Relaxed structures from a DFT study of C on O's site in Al2O3 (R-3c)

They can include metastable forms and reference structures, such as a clean host or a free molecule. Learned potentials proposed many of the starting structures, and made any amorphous part.

A periodic cell (Al32CO47, charge -2), relaxed in HSE06:
80
Lattice="-4.7595 -8.2436 0 -9.5189 0 0 -4.7595 -2.7479 -8.6638" pbc="T T T"
Al -14.282 -8.25 -8.423
Al -9.521 -8.224 -8.434
Al -11.91 -4.109 -8.399
Al -7.123 -4.112 -8.425
O -8.613 -9.569 -7.673
O -11.11 -2.625 -7.66
O -13.345 -9.62 -7.589
O -15.918 -8.352 -7.569
O -11.179 -8.339 -7.602
O -13.549 -6.776 -7.589
O -8.791 -6.74 -7.586
O -10.979 -5.49 -7.57
O -6.23 -5.515 -7.605
O -13.583 -4.283 -7.648
O -8.779 -4.23 -7.588
O -6.396 -2.625 -7.587
Al -11.906 -6.877 -6.731
Al -7.131 -6.869 -6.736
Al -9.525 -2.75 -6.736
Al -4.688 -2.715 -6.707
Al -11.907 -9.626 -6.26
Al -14.269 -5.458 -6.252
Al -16.663 -9.63 -6.194
Al -9.508 -5.504 -6.25
O -14.937 -9.712 -5.427
O -10.344 -9.667 -5.406
O -12.632 -8.144 -5.421
O -7.869 -8.06 -5.422
O -15.191 -6.864 -5.417
O -10.432 -6.878 -5.416
O -12.627 -5.683 -5.411
O -7.872 -5.601 -5.411
O -5.586 -4.077 -5.428
O -10.179 -4.031 -5.406
C -12.833 -2.749 -5.416
O -8.06 -2.749 -5.416
Al -9.51 -8.283 -4.581
Al -14.268 -8.237 -4.582
Al -11.904 -4.112 -4.64
Al -7.147 -4.115 -4.573
Al -11.892 -6.873 -4.096
Al -7.146 -6.865 -4.102
Al -4.685 -2.783 -4.123
Al -9.525 -2.748 -4.096
O -6.219 -8.252 -3.263
O -11.16 -5.388 -3.265
O -10.99 -8.227 -3.229
O -13.549 -7 -3.245
O -8.789 -6.964 -3.245
O -6.42 -5.4 -3.23
O -3.855 -4.172 -3.159
O -8.585 -4.122 -3.245
O -11.109 -2.871 -3.17
O -6.395 -2.871 -3.246
O -8.78 -1.267 -3.244
O -4.065 -1.215 -3.185
Al -9.523 -5.492 -2.41
Al -4.762 -5.518 -2.398
Al -7.123 -1.385 -2.408
Al -2.392 -1.388 -2.432
Al -14.275 -8.259 -1.929
Al -9.521 -8.237 -1.92
Al -11.909 -4.126 -1.95
Al -7.129 -4.126 -1.933
O -12.629 -8.364 -1.087
O -7.863 -8.344 -1.072
O -5.496 -6.76 -1.109
O -10.247 -6.749 -1.09
O -12.81 -5.497 -1.084
O -8.06 -5.497 -1.084
O -10.247 -4.248 -1.08
O -5.496 -4.235 -1.058
O -7.864 -2.652 -1.097
O -3.111 -2.632 -1.081
O -10.447 -1.369 -1.087
O -5.687 -1.381 -1.081
Al -11.907 -6.867 -0.219
Al -7.129 -6.868 -0.236
Al -9.52 -2.757 -0.249
Al -4.756 -2.735 -0.239

A periodic cell (Al32CO47, charge +4), relaxed in DD-RSH-CAM:
80
Lattice="-4.7595 -8.2436 0 -9.5189 0 0 -4.7595 -2.7479 -8.6638" pbc="T T T"
Al -14.26 -8.235 -8.407
Al -9.472 -8.183 -8.394
Al -11.864 -4.188 -8.394
Al -7.206 -4.104 -8.399
Al -4.748 -2.741 -8.291
O -8.566 -9.599 -7.652
O -13.532 -4.241 -7.654
O -6.422 -2.626 -7.661
O -13.351 -9.622 -7.582
O -11.129 -8.366 -7.595
O -15.925 -8.325 -7.603
O -13.536 -6.742 -7.58
O -6.215 -5.445 -7.603
O -11.205 -2.65 -7.576
O -8.77 -6.74 -7.533
O -10.963 -5.514 -7.53
O -8.805 -4.225 -7.532
Al -11.887 -6.907 -6.727
Al -7.101 -6.811 -6.731
Al -9.548 -2.736 -6.724
Al -16.649 -9.519 -6.383
Al -11.9 -9.675 -6.311
Al -14.227 -5.444 -6.308
Al -9.52 -5.505 -6.11
O -15.058 -9.737 -5.455
O -15.19 -6.817 -5.45
O -10.192 -9.903 -5.382
O -12.593 -8.158 -5.446
O -7.872 -8.17 -5.42
O -10.431 -6.925 -5.373
O -12.63 -5.573 -5.404
O -7.833 -5.585 -5.378
O -10.3 -4.005 -5.368
O -5.433 -3.838 -5.442
O -8.067 -2.749 -5.412
C -4.717 -2.749 -5.412
Al -14.279 -8.236 -4.713
Al -9.468 -8.297 -4.515
Al -7.141 -4.066 -4.512
Al -11.888 -4.222 -4.441
Al -11.861 -6.928 -4.093
Al -7.129 -6.832 -4.096
Al -9.548 -2.76 -4.1
O -6.205 -8.224 -3.293
O -13.529 -6.997 -3.289
O -8.806 -1.269 -3.292
O -10.975 -8.294 -3.221
O -8.776 -6.996 -3.243
O -11.166 -5.413 -3.22
O -6.37 -5.371 -3.229
O -8.592 -4.116 -3.242
O -3.806 -4.14 -3.173
O -6.422 -2.869 -3.161
O -11.204 -2.844 -3.246
O -4.014 -1.254 -3.169
Al -4.747 -2.755 -2.533
Al -4.712 -5.555 -2.43
Al -9.5 -5.504 -2.416
Al -7.206 -1.391 -2.425
Al -2.345 -1.308 -2.43
Al -14.273 -8.246 -2.16
Al -9.494 -8.198 -1.907
Al -11.857 -4.161 -1.876
Al -7.182 -4.133 -1.906
O -7.852 -8.37 -1.082
O -10.234 -6.759 -1.078
O -12.831 -5.496 -1.08
O -8.057 -5.497 -1.08
O -10.233 -4.234 -1.081
O -5.428 -4.133 -1.145
O -7.853 -2.624 -1.079
O -3.215 -2.649 -1.143
O -5.61 -1.466 -1.134
O -12.73 -8.346 -1.02
O -5.428 -6.863 -1.015
O -10.37 -1.283 -1.025
Al -7.182 -6.859 -0.253
Al -11.857 -6.832 -0.284
Al -9.493 -2.794 -0.253
Al -4.753 -2.745 0.001

A periodic cell (Al32CO47, charge +3, net moment 1 μB), relaxed in DD-RSH-CAM:
80
Lattice="-4.7595 -8.2436 0 -9.5189 0 0 -4.7595 -2.7479 -8.6638" pbc="T T T"
Al -11.834 -4.223 -8.571
Al -14.272 -8.273 -8.412
Al -9.566 -8.194 -8.438
Al -7.147 -4.103 -8.448
O -13.395 -9.636 -7.552
O -8.589 -9.552 -7.59
O -11.195 -8.356 -7.568
O -15.936 -8.335 -7.607
O -13.565 -6.674 -7.587
O -8.771 -6.733 -7.59
O -10.968 -5.503 -7.586
O -6.124 -5.411 -7.569
O -8.781 -4.227 -7.577
O -6.458 -2.606 -7.6
O -11.286 -2.842 -7.315
O -13.206 -3.917 -7.221
Al -4.921 -2.57 -6.769
Al -11.898 -6.86 -6.735
Al -7.127 -6.773 -6.743
Al -9.43 -2.793 -6.632
C -12.287 -3.262 -6.408
Al -11.953 -9.567 -6.25
Al -16.588 -9.374 -6.296
Al -9.501 -5.525 -6.254
Al -14.277 -5.517 -6.16
O -15.031 -9.733 -5.419
O -10.195 -9.74 -5.404
O -12.648 -8.132 -5.402
O -7.875 -8.099 -5.396
O -15.214 -6.876 -5.411
O -10.443 -6.881 -5.417
O -12.621 -5.657 -5.383
O -7.838 -5.599 -5.424
O -5.419 -3.935 -5.4
O -8.038 -2.725 -5.383
O -10.139 -4.059 -5.346
Al -9.521 -8.226 -4.557
Al -7.161 -4.129 -4.556
Al -14.291 -8.249 -4.546
Al -11.784 -4.25 -4.531
Al -11.915 -6.916 -4.086
Al -7.144 -6.867 -4.067
Al -9.512 -2.758 -4.041
Al -4.888 -2.76 -3.957
O -6.418 -5.367 -3.256
O -3.829 -4.096 -3.311
O -11.187 -2.879 -3.285
O -4.029 -1.302 -3.293
O -10.975 -8.264 -3.246
O -6.226 -8.251 -3.241
O -13.562 -6.995 -3.232
O -8.803 -6.999 -3.231
O -11.185 -5.421 -3.234
O -8.602 -4.132 -3.209
O -6.478 -2.858 -3.207
O -8.816 -1.259 -3.235
Al -9.532 -5.518 -2.41
Al -4.78 -5.5 -2.423
Al -2.397 -1.378 -2.428
Al -7.179 -1.346 -2.45
Al -11.933 -4.107 -1.951
Al -14.304 -8.236 -1.915
Al -9.529 -8.243 -1.91
Al -7.166 -4.134 -1.904
O -7.872 -8.368 -1.095
O -5.503 -6.748 -1.074
O -8.102 -5.503 -1.062
O -12.872 -5.448 -1.13
O -10.297 -4.297 -1.105
O -5.506 -4.219 -1.086
O -3.093 -2.631 -1.088
O -5.681 -1.388 -1.086
O -12.619 -8.363 -1.048
O -10.295 -6.809 -1.026
O -7.93 -2.627 -1.045
O -10.416 -1.379 -1.049
Al -11.995 -6.781 -0.362
Al -7.159 -6.869 -0.259
Al -9.615 -2.868 -0.342
Al -4.727 -2.753 -0.234

A periodic cell (Al32CO47, charge +2), relaxed in DD-RSH-CAM:
80
Lattice="-4.7595 -8.2436 0 -9.5189 0 0 -4.7595 -2.7479 -8.6638" pbc="T T T"
Al -9.572 -8.17 -8.463
Al -11.853 -4.188 -8.48
Al -14.277 -8.28 -8.412
Al -7.132 -4.093 -8.44
O -8.609 -9.501 -7.675
O -13.389 -9.645 -7.559
O -11.199 -8.351 -7.582
O -15.938 -8.349 -7.602
O -13.569 -6.697 -7.596
O -8.762 -6.725 -7.596
O -10.961 -5.505 -7.567
O -6.131 -5.422 -7.578
O -8.77 -4.225 -7.582
O -6.42 -2.6 -7.592
O -11.297 -2.82 -7.278
O -13.268 -3.963 -7.192
Al -4.831 -2.529 -6.777
Al -11.903 -6.872 -6.731
Al -7.113 -6.8 -6.742
Al -9.459 -2.797 -6.632
Al -11.934 -9.596 -6.253
Al -16.646 -9.444 -6.313
Al -9.489 -5.534 -6.254
Al -14.267 -5.485 -6.177
C -12.384 -3.208 -6.246
O -15.029 -9.74 -5.413
O -10.2 -9.728 -5.408
O -12.639 -8.164 -5.404
O -7.873 -8.107 -5.409
O -15.203 -6.874 -5.417
O -10.433 -6.896 -5.417
O -12.63 -5.723 -5.386
O -7.828 -5.611 -5.424
O -5.443 -3.946 -5.369
O -8.032 -2.73 -5.383
O -10.085 -4.077 -5.339
Al -14.29 -8.261 -4.561
Al -9.514 -8.232 -4.556
Al -11.781 -4.259 -4.633
Al -7.155 -4.131 -4.557
Al -11.915 -6.92 -4.091
Al -7.138 -6.869 -4.079
Al -9.511 -2.759 -4.045
Al -4.886 -2.765 -3.977
O -11.178 -5.414 -3.264
O -6.419 -5.369 -3.253
O -3.837 -4.098 -3.316
O -11.182 -2.875 -3.282
O -4.033 -1.303 -3.287
O -10.978 -8.262 -3.234
O -6.227 -8.251 -3.247
O -13.563 -7.005 -3.236
O -8.799 -6.997 -3.233
O -8.593 -4.125 -3.2
O -6.471 -2.849 -3.19
O -8.81 -1.263 -3.222
Al -9.535 -5.512 -2.416
Al -4.772 -5.495 -2.443
Al -2.394 -1.381 -2.43
Al -7.176 -1.345 -2.406
Al -11.934 -4.101 -1.998
Al -14.305 -8.234 -1.92
Al -9.532 -8.242 -1.907
Al -7.168 -4.126 -1.899
O -12.867 -5.437 -1.161
O -7.87 -8.363 -1.093
O -5.511 -6.735 -1.1
O -8.101 -5.504 -1.063
O -10.3 -4.292 -1.117
O -5.509 -4.206 -1.083
O -3.094 -2.623 -1.1
O -5.692 -1.368 -1.054
O -12.63 -8.354 -1.037
O -10.296 -6.8 -1.033
O -7.921 -2.614 -1.019
O -10.416 -1.379 -1.049
Al -12.004 -6.766 -0.359
Al -7.151 -6.868 -0.255
Al -9.61 -2.872 -0.337
Al -4.727 -2.735 -0.231

A periodic cell (Al32CO47, charge +1, net moment 1 μB), relaxed in DD-RSH-CAM:
80
Lattice="-4.7595 -8.2436 0 -9.5189 0 0 -4.7595 -2.7479 -8.6638" pbc="T T T"
Al -9.533 -8.181 -8.46
Al -14.27 -8.253 -8.423
Al -11.818 -4.076 -8.407
Al -7.128 -4.102 -8.443
O -8.603 -9.514 -7.661
O -13.352 -9.605 -7.582
O -15.916 -8.308 -7.601
O -11.179 -8.34 -7.587
O -13.553 -6.676 -7.592
O -8.764 -6.722 -7.596
O -10.957 -5.473 -7.564
O -6.126 -5.421 -7.578
O -8.765 -4.224 -7.596
O -11.1 -2.569 -7.645
O -6.427 -2.602 -7.605
O -13.247 -3.917 -7.058
Al -4.858 -2.484 -6.778
Al -11.893 -6.86 -6.733
Al -7.114 -6.83 -6.738
Al -9.503 -2.758 -6.734
Al -16.623 -9.545 -6.356
Al -11.961 -9.598 -6.253
Al -9.499 -5.515 -6.262
Al -14.27 -5.468 -6.167
C -12.725 -3.117 -5.83
O -15.016 -9.742 -5.428
O -10.277 -9.717 -5.416
O -12.649 -8.162 -5.409
O -7.86 -8.141 -5.435
O -15.203 -6.87 -5.407
O -10.43 -6.898 -5.423
O -12.622 -5.729 -5.371
O -7.853 -5.625 -5.421
O -10.173 -4.051 -5.4
O -8.068 -2.746 -5.409
O -5.532 -4.001 -5.344
Al -14.294 -8.265 -4.565
Al -9.505 -8.256 -4.581
Al -11.82 -4.266 -4.553
Al -7.184 -4.139 -4.552
Al -11.911 -6.936 -4.09
Al -7.136 -6.884 -4.09
Al -9.528 -2.758 -4.096
Al -4.854 -2.82 -4.032
O -6.224 -8.269 -3.253
O -8.789 -7.015 -3.255
O -11.174 -5.428 -3.254
O -11.179 -2.892 -3.262
O -4.029 -1.327 -3.314
O -10.975 -8.273 -3.238
O -13.562 -7.019 -3.235
O -6.433 -5.392 -3.232
O -8.609 -4.132 -3.228
O -3.854 -4.146 -3.24
O -6.461 -2.867 -3.197
O -8.806 -1.278 -3.232
Al -9.526 -5.526 -2.418
Al -4.776 -5.522 -2.416
Al -7.165 -1.369 -2.385
Al -2.396 -1.398 -2.438
Al -11.935 -4.13 -1.951
Al -14.29 -8.248 -1.925
Al -9.526 -8.249 -1.93
Al -7.152 -4.117 -1.901
O -12.638 -8.366 -1.051
O -7.864 -8.366 -1.108
O -10.244 -6.759 -1.104
O -5.504 -6.75 -1.099
O -12.836 -5.485 -1.118
O -8.081 -5.486 -1.072
O -10.282 -4.278 -1.113
O -5.497 -4.218 -1.074
O -3.089 -2.631 -1.093
O -5.679 -1.378 -1.085
O -7.903 -2.603 -1.001
O -10.408 -1.381 -1.045
Al -7.144 -6.858 -0.258
Al -11.907 -6.839 -0.298
Al -9.588 -2.86 -0.334
Al -4.737 -2.732 -0.237

A periodic cell (Al32CO47, net moment 2 μB), relaxed in DD-RSH-CAM:
80
Lattice="-4.7595 -8.2436 0 -9.5189 0 0 -4.7595 -2.7479 -8.6638" pbc="T T T"
Al -14.272 -8.234 -8.427
Al -9.527 -8.213 -8.439
Al -11.896 -4.111 -8.42
Al -7.148 -4.115 -8.43
O -8.603 -9.573 -7.66
O -13.355 -9.612 -7.588
O -11.173 -8.353 -7.586
O -15.926 -8.317 -7.599
O -13.548 -6.743 -7.579
O -8.792 -6.734 -7.585
O -10.978 -5.486 -7.571
O -6.208 -5.472 -7.58
O -13.549 -4.212 -7.579
O -8.794 -4.224 -7.581
O -11.151 -2.607 -7.629
O -6.422 -2.622 -7.597
Al -4.774 -2.682 -6.807
Al -11.897 -6.872 -6.734
Al -7.136 -6.825 -6.74
Al -9.527 -2.743 -6.738
Al -11.908 -9.62 -6.262
Al -16.628 -9.512 -6.349
Al -9.52 -5.495 -6.253
Al -14.262 -5.475 -6.246
O -14.987 -9.719 -5.439
O -10.237 -9.741 -5.432
O -12.623 -8.147 -5.414
O -7.863 -8.087 -5.439
O -15.196 -6.859 -5.418
O -10.437 -6.884 -5.414
O -12.621 -5.658 -5.394
O -7.862 -5.597 -5.419
O -10.228 -4.026 -5.394
O -5.479 -4.004 -5.4
C -12.71 -2.75 -5.417
O -8.059 -2.749 -5.416
Al -9.502 -8.267 -4.586
Al -14.279 -8.247 -4.58
Al -7.148 -4.122 -4.57
Al -11.868 -4.229 -4.484
Al -11.896 -6.917 -4.092
Al -7.137 -6.869 -4.099
Al -9.527 -2.754 -4.095
Al -4.775 -2.815 -4.025
O -10.967 -8.269 -3.253
O -6.219 -8.255 -3.262
O -8.787 -6.996 -3.253
O -8.795 -1.271 -3.251
O -4.031 -1.283 -3.254
O -13.55 -7.006 -3.247
O -11.168 -5.422 -3.232
O -6.415 -5.386 -3.246
O -3.844 -4.168 -3.174
O -8.596 -4.129 -3.245
O -11.149 -2.889 -3.203
O -6.421 -2.874 -3.236
Al -9.512 -5.507 -2.405
Al -4.768 -5.528 -2.394
Al -7.147 -1.383 -2.402
Al -2.377 -1.387 -2.413
Al -14.285 -8.255 -1.938
Al -9.52 -8.249 -1.93
Al -11.907 -4.122 -1.887
Al -7.146 -4.125 -1.92
O -12.63 -8.367 -1.099
O -7.869 -8.361 -1.091
O -10.245 -6.756 -1.095
O -5.5 -6.761 -1.102
O -12.825 -5.497 -1.084
O -8.067 -5.497 -1.084
O -10.244 -4.24 -1.074
O -5.499 -4.235 -1.068
O -7.87 -2.635 -1.077
O -3.112 -2.629 -1.07
O -10.446 -1.37 -1.08
O -5.686 -1.38 -1.088
Al -11.907 -6.872 -0.282
Al -7.145 -6.869 -0.249
Al -9.52 -2.745 -0.238
Al -4.766 -2.738 -0.231

A periodic cell (Al32CO47, charge -1, net moment 1 μB), relaxed in DD-RSH-CAM:
80
Lattice="-4.7595 -8.2436 0 -9.5189 0 0 -4.7595 -2.7479 -8.6638" pbc="T T T"
Al -14.275 -8.24 -8.429
Al -9.523 -8.222 -8.438
Al -11.904 -4.11 -8.415
Al -7.13 -4.115 -8.427
O -8.608 -9.572 -7.666
O -13.349 -9.614 -7.589
O -15.917 -8.342 -7.586
O -11.179 -8.341 -7.599
O -13.55 -6.752 -7.583
O -8.791 -6.74 -7.586
O -10.974 -5.485 -7.573
O -6.219 -5.498 -7.592
O -13.556 -4.233 -7.582
O -8.782 -4.231 -7.588
O -11.127 -2.622 -7.642
O -6.417 -2.618 -7.593
Al -11.903 -6.867 -6.734
Al -7.134 -6.862 -6.736
Al -9.515 -2.753 -6.737
Al -4.753 -2.666 -6.725
Al -16.616 -9.594 -6.284
Al -11.92 -9.612 -6.263
Al -9.511 -5.502 -6.255
Al -14.278 -5.466 -6.246
O -14.945 -9.717 -5.429
O -10.324 -9.688 -5.424
O -12.632 -8.129 -5.419
O -7.865 -8.097 -5.427
O -15.198 -6.867 -5.413
O -10.439 -6.875 -5.419
O -12.623 -5.647 -5.406
O -7.871 -5.616 -5.413
O -5.566 -4.057 -5.409
O -10.187 -4.028 -5.403
C -12.794 -2.75 -5.416
O -8.061 -2.749 -5.416
Al -9.518 -8.276 -4.587
Al -14.27 -8.24 -4.578
Al -7.16 -4.13 -4.57
Al -11.856 -4.148 -4.548
Al -11.894 -6.88 -4.096
Al -7.143 -6.874 -4.099
Al -4.754 -2.832 -4.108
Al -9.515 -2.745 -4.095
O -6.214 -8.256 -3.26
O -4.039 -1.263 -3.251
O -10.978 -8.243 -3.241
O -13.549 -7 -3.247
O -8.789 -6.987 -3.249
O -11.159 -5.398 -3.246
O -6.421 -5.398 -3.233
O -3.848 -4.17 -3.167
O -8.589 -4.127 -3.244
O -11.126 -2.874 -3.19
O -6.416 -2.877 -3.239
O -8.783 -1.265 -3.244
Al -9.515 -5.501 -2.404
Al -4.763 -5.52 -2.394
Al -7.13 -1.383 -2.405
Al -2.385 -1.388 -2.418
Al -14.277 -8.255 -1.929
Al -9.52 -8.245 -1.936
Al -11.907 -4.125 -1.921
Al -7.137 -4.125 -1.925
O -12.626 -8.366 -1.091
O -7.867 -8.356 -1.09
O -10.246 -6.753 -1.095
O -5.498 -6.76 -1.105
O -12.815 -5.497 -1.084
O -8.064 -5.497 -1.084
O -10.244 -4.244 -1.074
O -5.497 -4.237 -1.064
O -7.868 -2.64 -1.079
O -3.108 -2.63 -1.078
O -10.441 -1.369 -1.077
O -5.681 -1.381 -1.091
Al -11.907 -6.868 -0.248
Al -7.137 -6.869 -0.244
Al -9.52 -2.748 -0.232
Al -4.758 -2.738 -0.24

A periodic cell (Al32CO47, charge -2), relaxed in DD-RSH-CAM:
80
Lattice="-4.7595 -8.2436 0 -9.5189 0 0 -4.7595 -2.7479 -8.6638" pbc="T T T"
Al -14.282 -8.249 -8.426
Al -9.521 -8.223 -8.435
Al -11.909 -4.11 -8.403
Al -7.124 -4.113 -8.427
O -8.611 -9.566 -7.678
O -11.112 -2.625 -7.661
O -13.342 -9.617 -7.588
O -15.918 -8.349 -7.572
O -11.179 -8.34 -7.603
O -13.55 -6.776 -7.589
O -8.793 -6.737 -7.586
O -10.977 -5.49 -7.57
O -6.23 -5.515 -7.606
O -13.58 -4.289 -7.648
O -8.78 -4.23 -7.59
O -6.403 -2.622 -7.589
Al -11.907 -6.878 -6.73
Al -7.132 -6.869 -6.735
Al -9.523 -2.749 -6.736
Al -4.693 -2.714 -6.712
Al -11.906 -9.626 -6.259
Al -14.272 -5.46 -6.253
Al -9.508 -5.503 -6.251
Al -16.658 -9.623 -6.198
O -14.933 -9.715 -5.425
O -10.344 -9.665 -5.408
O -12.632 -8.143 -5.421
O -7.869 -8.056 -5.421
O -15.194 -6.866 -5.416
O -10.435 -6.877 -5.416
O -12.626 -5.688 -5.413
O -7.872 -5.602 -5.411
O -5.586 -4.079 -5.427
O -10.175 -4.029 -5.408
C -12.831 -2.75 -5.416
O -8.061 -2.749 -5.416
Al -9.512 -8.282 -4.58
Al -14.267 -8.238 -4.581
Al -11.898 -4.12 -4.635
Al -7.146 -4.117 -4.574
Al -11.893 -6.873 -4.098
Al -7.147 -6.864 -4.104
Al -4.691 -2.783 -4.117
Al -9.524 -2.749 -4.096
O -6.217 -8.252 -3.263
O -11.16 -5.389 -3.261
O -10.99 -8.227 -3.229
O -13.551 -7.002 -3.245
O -8.79 -6.963 -3.244
O -6.421 -5.399 -3.23
O -3.853 -4.175 -3.154
O -8.583 -4.124 -3.246
O -11.109 -2.871 -3.169
O -6.402 -2.873 -3.244
O -8.782 -1.265 -3.242
O -4.062 -1.208 -3.185
Al -9.522 -5.492 -2.408
Al -4.761 -5.518 -2.397
Al -7.124 -1.385 -2.405
Al -2.391 -1.387 -2.428
Al -11.908 -4.126 -1.951
Al -14.275 -8.259 -1.93
Al -9.52 -8.238 -1.924
Al -7.129 -4.127 -1.934
O -12.629 -8.366 -1.087
O -7.863 -8.344 -1.071
O -5.496 -6.759 -1.11
O -10.245 -6.749 -1.09
O -12.812 -5.498 -1.084
O -8.061 -5.497 -1.084
O -10.244 -4.248 -1.081
O -5.495 -4.237 -1.058
O -7.864 -2.652 -1.099
O -3.111 -2.63 -1.081
O -10.448 -1.369 -1.086
O -5.688 -1.381 -1.082
Al -11.907 -6.867 -0.218
Al -7.129 -6.867 -0.235
Al -9.519 -2.756 -0.246
Al -4.756 -2.735 -0.238
